Sb3V3N8 (Pm)

This crystal was built from Bi3V3N8 (Pm; itself made from Si3N4 by substitution) by replacing Bi by Sb.

Method
Structure relaxed by PBE in the program VASP. Also run on that structure: LAK (VASP). Relaxed separately: the machine-learned potential PET-OMAD-S.

Computing times, on virtual CPUs of a shared server
Method | k-points | One run
PBE (VASP) | 3×7×3 | 5.5 min on 1 CPU
LAK (VASP) | 3×7×3 | 8.7 min on 2 CPUs
PET-OMAD-S | n/a | under 1 s on 1 CPU
One run is the wall time to compute the 14-atom cell from scratch, at fixed geometry with those k-points, plus any analysis of its bands, orbitals and charges, which differs between methods.

In PBE, the conduction edge lies off the points of symmetry and was only roughly located, which at times puts the electron mass 10% or more off.

Structure
The crystal is monoclinic (Pm). Its primitive cell in POSCAR format:
Sb3V3N8
1.0
-7.927 0 -0.1991
0 3.2232 0
0.8147 0 -9.398
N V Sb
8 3 3
Direct
0.3221 0 0.7875
0.6477 0.5 0.2724
0.5445 0 0.542
0.6302 0.5 0.7941
0.1399 0.5 0.989
0.9816 0 0.2642
0.2968 0.5 0.3233
0.4305 0 0.087
0.5383 0 0.744
0.2425 0 0.9544
0.4479 0.5 0.1856
0.8899 0.5 0.1426
0.7033 0.5 0.4941
0.1849 0 0.4196

V has 4 N at 1.73 to 1.91 Å.

Stability
At 0 K, PET-OMAD-S finds no imaginary vibration in a supercell of 56 atoms.

Properties
Band gap (eV): PBE gives 0.72, LAK gives 0.91
Formation energy (eV/atom): PBE gives −0.106, PET-OMAD-S gives −0.176
Volume per atom (Å³): PBE gives 17.19, PET-OMAD-S gives 16.00
Bulk modulus (GPa): PET-OMAD-S gives 34
Harmonic-mean electron mass (m_e): PBE gives 1.280
Harmonic-mean hole mass (m_e): PBE gives 0.75, LAK gives 0.83

In PBE the conduction edge is mainly V d. In GPAW, PBE gives a formation energy of −0.045 eV/atom.